Crystal record: Mg2Zn5CdO8 (P1)

This crystal was derived from MgZn3O4 (Cmc21; itself made from ZnO by substitution) by replacing 16.7% of the Zn by Cd in an ordered pattern.

Method
VASP relaxed the cell in r2SCAN, with PBE PAW potentials (O, Mg, Zn, Cd), a 520 eV cutoff, Gaussian smearing of 0.02 eV. That geometry also served for the hybrid HSE06@PBE (GPAW).

Computing times, on virtual CPUs of a shared server
Method | k-points | One run
r2SCAN (VASP) | 5×5×5 | not given
r2SCAN+rVV10 (VASP) | 5×5×5 | not given
HSE06@PBE (GPAW) | 3×3×3 | 9.6 min on 8 CPUs
One run is the wall time to compute the 16-atom cell from scratch, at fixed geometry with those k-points, plus any analysis of its bands, orbitals and charges, which differs between methods.

Structure
The crystal is triclinic (P1). Its primitive cell in POSCAR format:
Mg2Zn5CdO8
1.0
3.3026 -5.7134 0.0027
3.2832 5.7022 0.0013
0.0032 -0.0006 5.2607
O Mg Cd Zn
8 2 1 5
Direct
0.9139 0.5811 0.0774
0.0984 0.4062 0.627
0.4192 0.5828 0.1236
0.558 0.4069 0.6261
0.9133 0.0814 0.1245
0.0972 0.9442 0.6294
0.4189 0.0834 0.1216
0.5811 0.9141 0.6201
0.4164 0.5842 0.4994
0.5761 0.4119 0.9969
0.9175 0.5842 0.499
0.0884 0.4138 0.0016
0.9132 0.0832 0.5049
0.0876 0.9236 0.0044
0.4191 0.0842 0.5004
0.5817 0.9149 0.0012

Properties
Band gap (eV): r2SCAN gives 1.54, HSE06@PBE gives 2.76
Formation energy (eV/atom): r2SCAN gives −1.906
Volume per atom (Å³): r2SCAN gives 12.36
Harmonic-mean electron mass (m_e): r2SCAN gives 0.238

In r2SCAN the gap is direct; the valence edge is mainly O p and Zn d; the conduction edge is mainly Zn s and O s.

Stability
At 0 K, the machine-learned potential MACE-MPA-0 finds no imaginary vibration in a supercell of 32 atoms. Its r2SCAN energy of mixing from MgZn3O4 and MgCd3O4 in the Cmc21 structure is +13 meV/atom.